Relaxed structures: SnSiO4

One point defect at a time was put into strained SnSiO4: O vacancy (next to 1 Si and 2 Sn); Si vacancy; Sn vacancy. The perfect cell has 24 atoms. Its lattice was held, and the atoms relaxed.

A neutral O vacancy (next to 1 Si and 2 Sn) in SnSiO4 (Cmmm), under +2% of biaxial strain in the (001) plane ({001} on the underlying tetragonal axes), 24-atom cell, relaxed in PBEsol (VASP):
{"group": "Imm2", "cell": {"a": 6.564, "b": 11.681, "c": 6.4}, "sites": [["O", "2a", 0, 0, 0.2223], ["O", "2a", 0, 0, 0.7866], ["O", "2b", 0, 0.5, 0.222], ["O", "4d", 0, 0.2474, 0.7808], ["O", "4d", 0, 0.2588, 0.2154], ["O", "8e", 0.1734, 0.3798, 0.5167], ["O", "8e", 0.1741, 0.1258, 0.4974], ["Si", "2a", 0, 0, 0.5042], ["Si", "2b", 0, 0.5, 0.4767], ["Si", "4d", 0, 0.2492, 0.4975], ["Sn", "4d", 0, 0.1272, 0.0086], ["Sn", "4d", 0, 0.3856, 0.973]]}

A neutral Si vacancy in SnSiO4 (Cmmm), under +2% of biaxial strain in the (001) plane ({001} on the underlying tetragonal axes), 24-atom cell, spin-polarized, relaxed in PBEsol (VASP):
{"group": "Immm", "cell": {"a": 6.4, "b": 6.564, "c": 11.681}, "sites": [["O", "4e", 0.2193, 0.5, 0.5], ["O", "4f", 0.2135, 0.5, 0], ["O", "8l", 0, 0.1735, 0.3809], ["O", "8l", 0, 0.1882, 0.1557], ["O", "8m", 0.2194, 0.5, 0.2499], ["Si", "2c", 0, 0, 0.5], ["Si", "4i", 0, 0, 0.2596], ["Sn", "4j", 0, 0.5, 0.1253], ["Sn", "4j", 0, 0.5, 0.3778]]}

A neutral Sn vacancy in SnSiO4 (Cmmm), under +2% of biaxial strain in the (001) plane ({001} on the underlying tetragonal axes), 24-atom cell, spin-polarized, relaxed in PBEsol (VASP):
{"group": "Immm", "cell": {"a": 6.4, "b": 6.564, "c": 11.681}, "sites": [["O", "4g", 0, 0.1554, 0], ["O", "4h", 0, 0.1775, 0.5], ["O", "8l", 0, 0.1779, 0.2457], ["O", "8m", 0.2148, 0.5, 0.37], ["O", "8m", 0.236, 0.5, 0.1202], ["Si", "4i", 0, 0, 0.1298], ["Si", "4i", 0, 0, 0.375], ["Sn", "2b", 0, 0.5, 0.5], ["Sn", "4j", 0, 0.5, 0.2309]]}
